In4Al3Sb4As3 (R3m)

This crystal was built from Ga4Al3P4As3 (R3m; itself made from GaP by substitution) by replacing P by Sb, then replacing Ga by In.

We optimised the atoms and lattice with plane-wave r2SCAN in our DFT code, keeping the symmetry. We then ran the hybrid HISS+SOC (our DFT code) on the result. For comparison we relaxed it with PBEsol (our DFT code) and the machine-learned potential MACE-MPA-0.

Computing times, on virtual CPUs of a shared AMD EPYC server
Method | k-points | One run
r2SCAN (our DFT code) | 7×7×7 | 3.1 min on 2 CPUs
r2SCAN (VASP) | 7×7×7 | not given
PBEsol (our DFT code) | 7×7×7 | 3.7 min on 1 CPU
MS-B86bl (VASP) | 7×7×7 | not given
HISS+SOC (our DFT code) | 4×4×4 | 3.8 min on 16 CPUs
HSE06 (our DFT code) | 7×7×7 | 94 s on 16 CPUs
MACE-MPA-0 | n/a | under 1 s on 1 CPU
One run is the wall time to compute the 14-atom cell from scratch, at fixed geometry with those k-points, plus any analysis of its bands, orbitals and charges, which differs between methods.

HISS is a doubly range-separated hybrid on PBE, with exact exchange only at middle range.

data_In4Al3Sb4As3
_symmetry_space_group_name_H-M 'R3m'
_symmetry_Int_Tables_number 160
_cell_length_a 4.373
_cell_length_b 4.373
_cell_length_c 75.325
_cell_angle_alpha 90
_cell_angle_beta 90
_cell_angle_gamma 120
loop_
_atom_site_label
_atom_site_fract_x
_atom_site_fract_y
_atom_site_fract_z
Al1 0 0 0.1464
Al2 0 0 0.5738
Al3 0 0 0.2824
Sb1 0 0 0.0305
Sb2 0 0 0.7491
Sb3 0 0 0.468
Sb4 0 0 0.1816
In1 0 0 0.993
In2 0 0 0.7118
In3 0 0 0.4306
In4 0 0 0.8631
As1 0 0 0.8982
As2 0 0 0.6066
As3 0 0 0.3149

Property | Method and value
Band gap (eV) | r2SCAN gives 0.00, HISS+SOC gives 0.14, PBEsol gives 0.00
Formation energy (eV/atom) | r2SCAN gives −0.303, PBEsol gives −0.136, MACE-MPA-0 gives −0.176
Volume per atom (Å³) | r2SCAN gives 29.71, PBEsol gives 29.36, MACE-MPA-0 gives 30.37
Bulk modulus (GPa) | MACE-MPA-0 gives 46

It has no band gap in r2SCAN.

At 0 K, MACE-MPA-0 finds no imaginary vibration in a supercell of 56 atoms.